Relaxed structures: SnGeSe4

In SnGeSe4, one Se atom in 24 (site 3 of 4) was replaced by Sb or Te. All runs used one cell of 36 atoms, in which the atoms and the lattice relaxed.

SnGeSe4 (P1), relaxed in r2SCAN (our DFT code):
36
Lattice="-7.4523 0 6.5386 6.5548 -8.6033 -0.0442 5.658 8.6039 6.4511" pbc="T T T"
Se 2.413 -3.096 0.769
Sn 6.103 -5.445 3.138
Ge 2.828 -7.59 3.297
Ge 2.828 1.013 3.297
Se -1.341 -3.181 3.928
Se 5.214 -3.181 3.884
Se 1.964 -5.508 4.017
Se -1.474 0.986 4.049
Se 5.081 0.986 4.005
Se 1.965 3.096 4.017
Se 1.889 -0.97 4.214
Se 8.444 -0.97 4.17
Sn -0.901 -3.158 6.429
Sn 5.654 -3.158 6.385
Sn 5.654 5.445 6.386
Ge 2.38 -1.013 6.544
Ge 8.935 -1.013 6.501
Ge -4.175 -1.013 6.588
Se 4.765 3.182 7.132
Se -1.79 -5.422 7.176
Se -1.79 3.182 7.176
Se 1.516 -3.095 7.264
Se -1.923 -0.986 7.297
Se 4.632 -0.986 7.253
Se 1.516 5.508 7.264
Se 4.633 7.618 7.254
Se 7.995 0.971 7.417
Se -5.115 0.97 7.505
Se 1.44 0.97 7.461
Sn 5.206 3.159 9.633
Sn -1.349 3.159 9.677
Ge 1.931 1.013 9.792
Se -2.238 5.423 10.423
Se 4.184 0.986 10.5
Se 1.067 3.096 10.512
Se 0.992 7.634 10.709

SnGeSe4 (P1), relaxed in PBEsol (our DFT code):
36
Lattice="-7.5377 0.0001 6.6212 6.5018 -8.3094 -0.1908 5.4681 8.3111 6.2422" pbc="T T T"
Se 2.421 -3.067 0.75
Sn 5.982 -5.253 2.954
Ge 2.731 -7.325 3.198
Ge 2.732 0.985 3.198
Se 5.044 -2.995 3.663
Se -1.459 -2.995 3.853
Se 8.234 -0.987 3.889
Se 4.994 0.892 3.888
Se 1.903 -5.242 3.965
Se 1.904 3.068 3.966
Se 1.731 -0.988 4.079
Se -1.508 0.892 4.078
Sn 5.465 -3.055 6.17
Ge 8.716 -0.983 6.224
Sn 5.466 5.255 6.171
Sn -1.037 -3.055 6.36
Ge 2.214 -0.984 6.414
Ge -4.289 -0.984 6.604
Se 4.527 2.998 6.879
Se -1.977 -5.313 7.068
Se 4.476 -0.891 7.105
Se 7.716 0.99 7.105
Se -1.976 2.997 7.069
Se 4.477 7.419 7.106
Se 1.386 -3.067 7.181
Se 1.386 5.243 7.182
Se -2.027 -0.892 7.295
Se 1.214 0.989 7.295
Se -5.289 0.989 7.484
Sn 4.948 3.058 9.387
Ge 1.697 0.986 9.63
Sn -1.554 3.057 9.576
Se 3.959 0.893 10.32
Se -2.493 5.315 10.285
Se 0.869 3.068 10.397
Se 0.697 7.323 10.511

SnGeSe4 (P1), relaxed in LDA (CP2K):
36
Lattice="-7.6664 -0.0002 6.7341 6.4616 -7.9878 -0.3662 5.2619 7.9916 6.0069" pbc="T T T"
Se 2.411 -2.995 0.704
Sn 5.86 -5.045 2.76
Ge 2.627 -7.038 3.068
Ge 2.629 0.951 3.069
Se 4.872 -2.836 3.462
Se 8.053 -0.988 3.563
Se 4.881 0.82 3.727
Se -1.592 -2.837 3.826
Se 1.809 -4.992 3.887
Se 1.59 -0.989 3.927
Se 1.811 2.997 3.889
Se -1.583 0.818 4.091
Sn 5.26 -2.94 5.945
Ge 8.49 -0.947 5.89
Sn 5.261 5.05 5.947
Sn -1.204 -2.941 6.31
Ge 2.026 -0.948 6.255
Ge -4.437 -0.95 6.619
Se 4.272 2.841 6.648
Se 7.451 0.994 6.747
Se 4.278 -0.817 6.912
Se 4.28 7.172 6.914
Se -2.193 -5.15 7.011
Se -2.192 2.84 7.012
Se 1.208 -2.994 7.073
Se 0.987 0.993 7.112
Se 1.21 4.995 7.075
Se -2.185 -0.818 7.277
Se -5.476 0.991 7.476
Sn 4.659 2.945 9.132
Ge 1.425 0.953 9.439
Sn -1.805 2.944 9.496
Se 3.678 0.821 10.096
Se -2.793 5.153 10.197
Se 0.608 2.998 10.258
Se 0.388 7.001 10.298

Sb substituting for Se (site 3 of 4) in SnGeSe4 (P1), 1 in 24, relaxed in r2SCAN (our DFT code):
36
Lattice="-7.763 0.0889 6.7002 6.7226 -8.422 -0.283 5.5434 8.4041 6.3253" pbc="T T T"
Se 2.58 -3.185 0.586
Sb -0.871 -0.747 1.316
Sn 6.168 -5.297 2.891
Ge 2.717 -7.31 3.138
Ge 2.796 0.988 3.188
Se 5.231 -3.056 3.631
Se -1.476 -2.961 3.723
Se 5.059 0.908 3.853
Se 1.849 -5.278 3.97
Se 8.513 -1.008 4
Se 1.885 3.034 3.971
Se 1.814 -0.973 4.099
Se -1.726 1.038 4.117
Sn 5.595 -3.051 6.157
Sn 5.623 5.383 6.243
Sn -1.09 -3.031 6.293
Ge 2.25 -0.972 6.445
Ge 8.938 -0.913 6.362
Ge -4.362 -0.99 6.646
Se 4.696 3.071 6.886
Se -1.903 -5.371 7.068
Se 1.33 -3.034 7.146
Se 4.518 -0.92 7.086
Se 7.766 1.024 7.15
Se -2.063 3.121 7.166
Se -2.085 -0.886 7.268
Se 1.275 5.417 7.298
Se 1.282 1.002 7.363
Se -5.381 0.984 7.536
Sn 4.998 3.13 9.383
Ge 1.678 1.021 9.714
Sn -1.642 3.151 9.672
Se 3.939 1.033 10.435
Se -2.573 5.383 10.422
Se 0.797 3.089 10.452
Se 0.661 7.502 10.648

Sb substituting for Se (site 3 of 4) in SnGeSe4 (P1), 1 in 24, relaxed in PBEsol (our DFT code):
36
Lattice="-7.9765 0.0814 6.8979 6.7337 -7.9917 -0.4889 5.2712 7.9151 6.0171" pbc="T T T"
Se 2.593 -3.162 0.456
Sb -0.835 -0.566 1.659
Sn 6.066 -5.056 2.651
Ge 2.547 -6.924 3.035
Ge 2.683 0.918 3.061
Se 5.049 -2.819 3.306
Se -1.658 -2.636 3.597
Se 4.973 0.782 3.648
Se 8.432 -1.086 3.665
Se 1.681 -1.066 3.923
Se 1.738 -4.924 4.004
Se 1.761 2.9 3.995
Se -1.886 0.896 4.2
Sn 5.367 -2.897 5.844
Sn 5.348 5.171 5.933
Ge 8.718 -0.852 6.047
Sn -1.392 -2.996 6.217
Ge 1.997 -0.988 6.302
Se 4.433 2.813 6.499
Ge -4.544 -0.968 6.746
Se 7.349 0.995 6.728
Se 4.289 -0.807 6.88
Se -2.092 -5.493 7.05
Se 1.074 -3.042 7.023
Se -2.309 2.836 7.059
Se 0.926 0.969 7.157
Se 1.05 5.026 7.159
Se -2.256 -0.826 7.326
Se -5.72 0.934 7.6
Sn 4.655 2.99 8.998
Ge 1.305 0.953 9.516
Sn -1.986 3.016 9.584
Se 3.6 0.949 10.15
Se -3.086 5.181 10.295
Se 0.447 2.975 10.403
Se 0.194 6.97 10.432

Sb substituting for Se (site 3 of 4) in SnGeSe4 (P1), 1 in 24, relaxed in LDA (CP2K):
36
Lattice="-7.9505 0.0578 6.8812 6.6436 -7.8311 -0.539 5.1659 7.7726 5.8731" pbc="T T T"
Se 2.582 -3.113 0.443
Sb -0.841 -0.604 1.608
Sn 5.946 -4.938 2.57
Ge 2.501 -6.797 2.961
Ge 2.623 0.919 2.98
Se 4.868 -2.755 3.219
Se 8.24 -1.064 3.457
Se -1.73 -2.62 3.597
Se 4.896 0.777 3.562
Se 1.671 -1.077 3.827
Se 1.689 -4.826 3.948
Se 1.711 2.867 3.952
Se -1.872 0.882 4.195
Sn 5.225 -2.848 5.721
Ge 8.547 -0.851 5.82
Sn 5.247 5.026 5.815
Sn -1.412 -2.915 6.183
Ge 1.932 -0.951 6.192
Se 4.296 2.719 6.392
Se 7.213 0.99 6.523
Ge -4.564 -0.954 6.683
Se 4.2 -0.78 6.79
Se 1.033 -2.987 6.941
Se -2.158 -5.37 6.971
Se 0.837 0.987 7.002
Se -2.363 2.756 6.99
Se 0.992 4.884 7.01
Se -2.297 -0.781 7.274
Se -5.743 0.933 7.517
Sn 4.504 2.911 8.869
Ge 1.179 0.94 9.351
Sn -2.055 2.965 9.484
Se 3.456 0.872 9.981
Se -3.167 5.098 10.193
Se 0.109 6.815 10.236
Se 0.357 2.934 10.284

Te substituting for Se (site 3 of 4) in SnGeSe4 (P1), 1 in 24, relaxed in r2SCAN (our DFT code):
36
Lattice="-7.49 0.0255 6.5482 6.6198 -8.6686 -0.0405 5.6695 8.632 6.4741" pbc="T T T"
Se 2.522 -3.171 0.722
Sn 6.166 -5.484 3.168
Ge 2.827 -7.606 3.319
Ge 2.852 0.999 3.318
Se 5.275 -3.218 3.896
Se -1.348 -3.216 3.953
Se 5.105 0.976 4.026
Se 1.972 3.082 4.029
Se 1.951 -5.536 4.054
Se -1.541 1.047 4.09
Se 1.905 -0.985 4.224
Se 8.449 -0.965 4.192
Sn -0.884 -3.193 6.449
Sn 5.678 -3.196 6.407
Sn 5.757 5.421 6.387
Ge 8.924 -0.991 6.531
Ge -4.144 -1.033 6.601
Ge 2.392 -1.035 6.557
Se 4.808 3.184 7.143
Se -1.748 -5.463 7.211
Se -1.815 3.196 7.177
Se 1.534 -3.117 7.281
Se -1.889 -1.002 7.297
Se 4.646 -1.02 7.261
Se 1.471 5.579 7.286
Te 4.743 7.774 7.363
Se -5.084 0.955 7.526
Se 1.458 0.955 7.465
Se 7.961 0.979 7.472
Sn 5.217 3.164 9.649
Sn -1.356 3.161 9.676
Ge 1.931 1.016 9.801
Se -2.216 5.425 10.438
Se 4.186 0.991 10.505
Se 1.069 3.109 10.49
Se 0.991 7.687 10.753

Te substituting for Se (site 3 of 4) in SnGeSe4 (P1), 1 in 24, relaxed in PBEsol (our DFT code):
36
Lattice="-7.5873 0.0243 6.6449 6.564 -8.3557 -0.2029 5.4673 8.3249 6.2538" pbc="T T T"
Se 2.529 -3.149 0.678
Sn 6.036 -5.276 2.97
Ge 2.71 -7.319 3.207
Ge 2.748 0.968 3.222
Se 5.101 -3.014 3.662
Se -1.466 -2.999 3.873
Se 8.235 -0.982 3.902
Se 5.013 0.875 3.904
Se 1.877 -5.25 3.995
Se 1.905 3.052 3.981
Se 1.722 -0.999 4.083
Se -1.588 0.945 4.109
Sn 5.555 5.236 6.144
Sn 5.478 -3.09 6.179
Ge 8.698 -0.962 6.247
Sn -1.036 -3.089 6.378
Ge 2.21 -1.008 6.421
Ge -4.267 -1.008 6.626
Se 4.546 3.01 6.867
Se -1.939 -5.362 7.103
Se 4.477 -0.918 7.093
Se 7.645 0.99 7.137
Se -2.014 2.993 7.065
Se 1.388 -3.088 7.198
Se 1.332 5.295 7.211
Te 4.586 7.577 7.207
Se -2.004 -0.909 7.305
Se 1.224 0.974 7.3
Se -5.282 0.962 7.52
Sn 4.935 3.074 9.379
Ge 1.682 0.986 9.642
Sn -1.582 3.048 9.572
Se 3.946 0.917 10.334
Se -2.494 5.311 10.285
Se 0.85 3.08 10.369
Se 0.672 7.362 10.554

Te substituting for Se (site 3 of 4) in SnGeSe4 (P1), 1 in 24, relaxed in LDA (CP2K):
36
Lattice="-7.7128 0.0215 6.7604 6.515 -8.0355 -0.384 5.2611 8.0169 6.021" pbc="T T T"
Se 2.515 -3.073 0.632
Sn 5.904 -5.06 2.771
Ge 2.603 -7.034 3.067
Ge 2.645 0.943 3.097
Se 4.913 -2.849 3.459
Se 8.053 -0.986 3.565
Se 4.899 0.809 3.749
Se -1.609 -2.841 3.848
Se 1.784 -4.996 3.898
Se 1.577 -0.992 3.934
Se 1.811 2.991 3.911
Se -1.658 0.876 4.123
Ge 8.458 -0.933 5.906
Sn 5.347 5.018 5.915
Sn 5.262 -2.975 5.951
Sn -1.202 -2.959 6.328
Ge 2.024 -0.965 6.264
Ge -4.42 -0.966 6.643
Se 4.273 2.854 6.641
Se 7.377 0.993 6.769
Se 4.281 -0.839 6.9
Se -2.163 -5.181 7.044
Se -2.23 2.835 7.009
Te 4.388 7.313 7.011
Se 1.209 -3.006 7.094
Se 1.003 0.986 7.121
Se 1.154 5.042 7.107
Se -2.167 -0.823 7.291
Se -5.457 0.982 7.516
Sn 4.638 2.972 9.129
Ge 1.414 0.953 9.456
Sn -1.83 2.934 9.492
Se 3.669 0.85 10.116
Se 0.589 3.008 10.24
Se -2.793 5.149 10.196
Se 0.361 7.057 10.344
